Monoclinic Ca2AlSbO6 from first principles

This crystal was modelled from Ca2InSbO6 (C2/m) by replacing In by Al.

Method
Our DFT code relaxed the cell in HSE06, with our DFT code's soft PAW datasets, plane waves to 420 eV, Gaussian smearing of 0.02 eV, and energies, forces and stresses corrected to twice the k-points along each axis by r2SCAN's change. A copy was also relaxed with r2SCAN (our DFT code), Hartree-Fock+SOC (our DFT code) and the machine-learned potential SevenNet-0+D3(BJ).

Computing times, on virtual CPUs of a shared Intel Xeon server
Method | k-points | One run
HSE06 (our DFT code) | 4×4×4 | 68 s on 1 CPU
r2SCAN (our DFT code) | 6×6×6 | 60 s on 1 CPU
mBJ (VASP) | 6×6×6 | not given
HLE17 (VASP) | 6×6×6 | not given
Hartree-Fock+SOC (our DFT code) | 3×3×3 | 8.3 min on 2 CPUs
SevenNet-0+D3(BJ) | n/a | under 1 s on 1 CPU
One run is the wall time to compute the 10-atom cell from scratch, at fixed geometry with those k-points, plus any analysis of its bands, orbitals and charges, which differs between methods. Semilocal runs correct the energies, forces and stresses of HSE06 (our DFT code) and Hartree-Fock+SOC (our DFT code) for a coarse k-mesh, and a single run's time leaves them out.

Hartree-Fock is exact exchange with no correlation, and so no screening. Hartree-Fock typically makes a semiconductor's gap 5.9 eV too wide.

Structure
Monoclinic, C2/m (No. 12), with a = 9.287 Å, b = 5.387 Å, c = 5.400 Å, β = 125.3°
O 4i (0.247, 0, 0.328), 8j (0.456, 0.254, 0.202)
Ca 4i (0.749, 0, 0.238)
Al 2a (0, 0, 0)
Sb 2d (0, 1/2, 1/2)

Ca has 5 O at 2.32 to 2.43 Å; Al has 6 O at 1.91 to 1.92 Å; Sb has 6 O at 1.96 to 1.97 Å.

Properties
Property | Method and value
Band gap (eV) | HSE06 gives 5.04, r2SCAN gives 3.96, Hartree-Fock+SOC gives 14.66
Formation energy (eV/atom) | HSE06 gives −2.595, r2SCAN gives −2.787, SevenNet-0+D3(BJ) gives −2.695
Volume per atom (Å³) | HSE06 gives 11.03, r2SCAN gives 11.05, Hartree-Fock+SOC gives 10.98, SevenNet-0+D3(BJ) gives 11.12
Bulk modulus (GPa) | SevenNet-0+D3(BJ) gives 159
Harmonic-mean electron mass (m_e) | r2SCAN gives 0.482
Shear modulus (GPa) | SevenNet-0+D3(BJ) gives 75

In HSE06 the gap is indirect. The cohesive energies that follow leave out zero-point motion and spin-orbit coupling. Auxiliary-field quantum Monte Carlo (AFQMC, in our DFT code with VASP) gives a cohesive energy of 5.45 ± 0.08 eV/atom at the HSE06 geometry, while PBEsol gives 5.75, r2SCAN gives 5.50, Hartree-Fock gives 3.43 and the RPA on Hartree-Fock's orbitals gives 5.04.

Stability
At 0 K, HSE06 finds no imaginary vibration at the zone centre, though SevenNet-0+D3(BJ) finds it unstable, with imaginary vibration in a supercell of 80 atoms (down to 117i cm⁻¹).